Relaxed structures: BaMnPF

Films of BaMnPF with (100) faces were cut to different thicknesses. Each has the bulk's composition, and bare surfaces. The in-plane lattice was held at the bulk's, and all atoms relaxed.

BaMnPF (P4/nmm), spin-polarized, relaxed in r2SCAN:
{"group": "P4/nmm", "origin": 2, "cell": {"a": 4.255, "c": 9.46}, "sites": [["Ba", "2c", 0.25, 0.25, 0.6638], ["F", "2b", 0.25, 0.75, 0.5], ["Mn", "2a", 0.25, 0.75, 0], ["P", "2c", 0.25, 0.25, 0.1469]]}

BaMnPF (P4/nmm), spin-polarized, relaxed in r2SCAN+rVV10:
{"group": "P4/nmm", "origin": 2, "cell": {"a": 4.232, "c": 9.387}, "sites": [["Ba", "2c", 0.25, 0.25, 0.6644], ["F", "2b", 0.25, 0.75, 0.5], ["Mn", "2a", 0.25, 0.75, 0], ["P", "2c", 0.25, 0.25, 0.148]]}

The (100) surface of BaMnPF (P4/nmm), 3.9 Å film, spin-polarized, relaxed in r2SCAN:
8
Lattice="4.2543 0 0 0 9.467 0 0 0 14.9744" pbc="T T F"
P 0 1.122 6.382
F 2.127 5.088 6.463
Mn 2.127 0.164 6.605
Ba 0 6.386 6.927
Ba 2.127 3.081 8.048
Mn 0 9.303 8.369
F 0 4.378 8.511
P 2.127 8.344 8.592

The (100) surface of BaMnPF (P4/nmm), 3.9 Å film, spin-polarized, relaxed in PBEsol:
8
Lattice="3.9481 0 0 0 9.3404 0 0 0 14.9744" pbc="T T F"
P 0 1.049 6.336
F 1.974 4.895 6.394
Mn 1.974 0.128 6.696
Ba 0 6.331 6.86
Ba 1.974 3.01 8.115
Mn 0 9.213 8.278
F 0 4.446 8.58
P 1.974 8.291 8.638

The (100) surface of BaMnPF (P4/nmm), 3.9 Å film, spin-polarized, relaxed in r2SCAN+rVV10:
8
Lattice="4.2322 0 0 0 9.3915 0 0 0 14.9744" pbc="T T F"
P 0 1.12 6.379
F 2.116 5.028 6.459
Mn 2.116 0.157 6.604
Ba 0 6.336 6.896
Ba 2.116 3.056 8.079
Mn 0 9.235 8.371
F 0 4.363 8.515
P 2.116 8.271 8.595

The (100) surface of BaMnPF (P4/nmm), 5.9 Å film, spin-polarized, relaxed in r2SCAN:
12
Lattice="4.2543 0 0 0 9.467 0 0 0 16.9489" pbc="T T F"
F 2.127 4.999 6.323
Ba 0 6.346 6.412
P 0 0.955 6.542
Mn 2.127 0.23 7.003
Ba 2.127 3.227 8.474
F 0 4.762 8.474
P 2.127 7.884 8.474
Mn 0 9.167 8.474
Mn 2.127 0.23 9.946
P 0 0.955 10.407
Ba 0 6.346 10.537
F 2.127 4.999 10.626

The (100) surface of BaMnPF (P4/nmm), 5.9 Å film, spin-polarized, relaxed in PBEsol:
12
Lattice="3.9481 0 0 0 9.3404 0 0 0 16.9489" pbc="T T F"
F 1.974 4.858 6.243
Ba 0 6.318 6.403
P 0 0.996 6.624
Mn 1.974 0.148 7.047
Ba 1.974 3.146 8.474
F 0 4.79 8.474
P 1.974 7.781 8.474
Mn 0 9.075 8.474
Mn 1.974 0.148 9.902
P 0 0.996 10.325
Ba 0 6.318 10.546
F 1.974 4.858 10.705

The (100) surface of BaMnPF (P4/nmm), 5.9 Å film, spin-polarized, relaxed in r2SCAN+rVV10:
12
Lattice="4.2322 0 0 0 9.3915 0 0 0 16.9489" pbc="T T F"
F 2.116 4.941 6.321
Ba 0 6.288 6.412
P 0 0.988 6.564
Mn 2.116 0.214 7.015
Ba 2.116 3.194 8.474
F 0 4.731 8.474
P 2.116 7.803 8.474
Mn 0 9.112 8.474
Mn 2.116 0.214 9.934
P 0 0.988 10.384
Ba 0 6.288 10.537
F 2.116 4.941 10.628

The (100) surface of BaMnPF (P4/nmm), 7.9 Å film, spin-polarized, relaxed in r2SCAN:
16
Lattice="4.2543 0 0 0 9.467 0 0 0 18.9233" pbc="T T F"
F 2.127 5.111 6.221
P 0 0.894 6.377
Ba 0 6.489 6.445
Mn 2.127 0.082 6.717
Ba 2.127 3.259 8.182
F 0 4.788 8.381
P 2.127 8.033 8.518
Mn 0 9.296 8.537
Mn 2.127 0.171 10.386
P 0 1.434 10.405
F 2.127 4.679 10.542
Ba 0 6.208 10.741
Mn 0 9.385 12.206
Ba 2.127 2.978 12.478
P 2.127 8.573 12.546
F 0 4.356 12.703

The (100) surface of BaMnPF (P4/nmm), 7.9 Å film, spin-polarized, relaxed in PBEsol:
16
Lattice="3.9481 0 0 0 9.3404 0 0 0 18.9233" pbc="T T F"
F 1.974 5.064 6.151
Ba 0 6.549 6.479
P 0 0.795 6.688
Mn 1.974 0.042 7.193
Ba 1.974 3.222 8.155
F 0 4.849 8.366
Mn 0 9.137 8.733
P 1.974 7.842 8.771
Mn 1.974 0.203 10.19
P 0 1.498 10.153
F 1.974 4.491 10.557
Ba 0 6.118 10.768
Mn 0 9.298 11.73
P 1.974 8.545 12.235
Ba 1.974 2.792 12.444
F 0 4.277 12.773

The (100) surface of BaMnPF (P4/nmm), 7.9 Å film, spin-polarized, relaxed in r2SCAN+rVV10:
16
Lattice="4.2322 0 0 0 9.3915 0 0 0 18.9233" pbc="T T F"
F 2.116 5.05 6.221
P 0 0.89 6.387
Ba 0 6.432 6.442
Mn 2.116 0.077 6.729
Ba 2.116 3.226 8.195
F 0 4.756 8.386
P 2.116 7.953 8.524
Mn 0 9.222 8.544
Mn 2.116 0.169 10.38
P 0 1.438 10.399
F 2.116 4.636 10.537
Ba 0 6.165 10.728
Mn 0 9.315 12.194
Ba 2.116 2.96 12.482
P 2.116 8.502 12.537
F 0 4.341 12.702
